Relaxed structures: CsNa2SbSe4

In CsNa2SbSe4, a fraction x of the Se atoms was replaced by S. Every composition used one cell of 8 atoms with 4 of these sites, and the atoms and the lattice relaxed.

CsNa2SbSe4 (I-42m), relaxed in r2SCAN+SOC:
{"group": "I-42m", "cell": {"a": 7.693, "c": 9.178}, "sites": [["Cs", "2a", 0, 0, 0], ["Na", "4d", 0, 0.5, 0.25], ["Sb", "2b", 0, 0, 0.5], ["Se", "8i", 0.1888, 0.1888, 0.3469]]}

CsNa2SbSe3S (Cm), relaxed in PBEsol:
{"group": "Cm", "cell": {"a": 8.895, "b": 10.848, "c": 6.86, "beta": 129.87}, "sites": [["Cs", "2a", 0.0097, 0, 0.0104], ["Na", "4b", 0.4773, 0.2427, 0.4989], ["S", "2a", 0.4793, 0, 0.6306], ["Sb", "2a", 0.0036, 0.5, 0.9929], ["Se", "2a", 0.3536, 0.5, 0.3845], ["Se", "4b", 0.3497, 0.192, 0.992]]}

CsNa2SbSe3S (Cm), relaxed in r2SCAN+SOC:
{"group": "Cm", "cell": {"a": 9.106, "b": 10.877, "c": 6.939, "beta": 130.08}, "sites": [["Cs", "2a", 0.0097, 0, 0.0129], ["Na", "4b", 0.483, 0.2428, 0.4995], ["S", "2a", 0.477, 0, 0.6334], ["Sb", "2a", 0.0023, 0.5, 0.9923], ["Se", "2a", 0.3453, 0.5, 0.3801], ["Se", "4b", 0.3499, 0.1901, 0.9911]]}

CsNa2SbSe2S2 (Fmm2), relaxed in PBEsol:
{"group": "Fmm2", "cell": {"a": 10.18, "b": 10.887, "c": 8.733}, "sites": [["Cs", "4a", 0, 0, 0.9906], ["Na", "8b", 0.25, 0.25, 0.2988], ["S", "8d", 0.1879, 0, 0.3284], ["Sb", "4a", 0, 0, 0.4845], ["Se", "8c", 0, 0.1942, 0.6353]]}

CsNa2SbSe2S2 (Fmm2), relaxed in r2SCAN+SOC:
{"group": "Fmm2", "cell": {"a": 10.318, "b": 10.899, "c": 8.97}, "sites": [["Cs", "4a", 0, 0, 0.994], ["Na", "8b", 0.25, 0.25, 0.2862], ["S", "8d", 0.1854, 0, 0.3359], ["Sb", "4a", 0, 0, 0.4871], ["Se", "8c", 0, 0.1917, 0.6374]]}

CsNa2SbSeS3 (Cm), relaxed in PBEsol:
{"group": "Cm", "cell": {"a": 8.787, "b": 10.27, "c": 6.858, "beta": 129.24}, "sites": [["Cs", "2a", 0.4958, 0.5, 0.9849], ["Na", "4b", 0.4788, 0.2413, 0.5027], ["S", "2a", 0.0391, 0.5, 0.3723], ["S", "4b", 0.1655, 0.3128, 0.0092], ["Sb", "2a", 0.0112, 0.5, 0.0081], ["Se", "2a", 0.1653, 0, 0.6108]]}

CsNa2SbSeS3 (Cm), relaxed in r2SCAN+SOC:
{"group": "Cm", "cell": {"a": 8.973, "b": 10.348, "c": 6.914, "beta": 129.6}, "sites": [["Cs", "2a", 0.0056, 0, 0.0158], ["Na", "4b", 0.0173, 0.2582, 0.4981], ["S", "2a", 0.4619, 0, 0.6306], ["S", "4b", 0.3387, 0.1854, 0.9907], ["Sb", "2a", 0.4894, 0, 0.9916], ["Se", "2a", 0.3313, 0.5, 0.3845]]}

CsNa2SbS4 (I-42m), relaxed in PBEsol:
{"group": "I-42m", "cell": {"a": 7.309, "c": 8.767}, "sites": [["Cs", "2a", 0, 0, 0], ["Na", "4d", 0, 0.5, 0.25], ["S", "8i", 0.1875, 0.1875, 0.3487], ["Sb", "2b", 0, 0, 0.5]]}

CsNa2SbS4 (I-42m), relaxed in r2SCAN+SOC:
{"group": "I-42m", "cell": {"a": 7.345, "c": 8.926}, "sites": [["Cs", "2a", 0, 0, 0], ["Na", "4d", 0, 0.5, 0.25], ["S", "8i", 0.1858, 0.1858, 0.3509], ["Sb", "2b", 0, 0, 0.5]]}
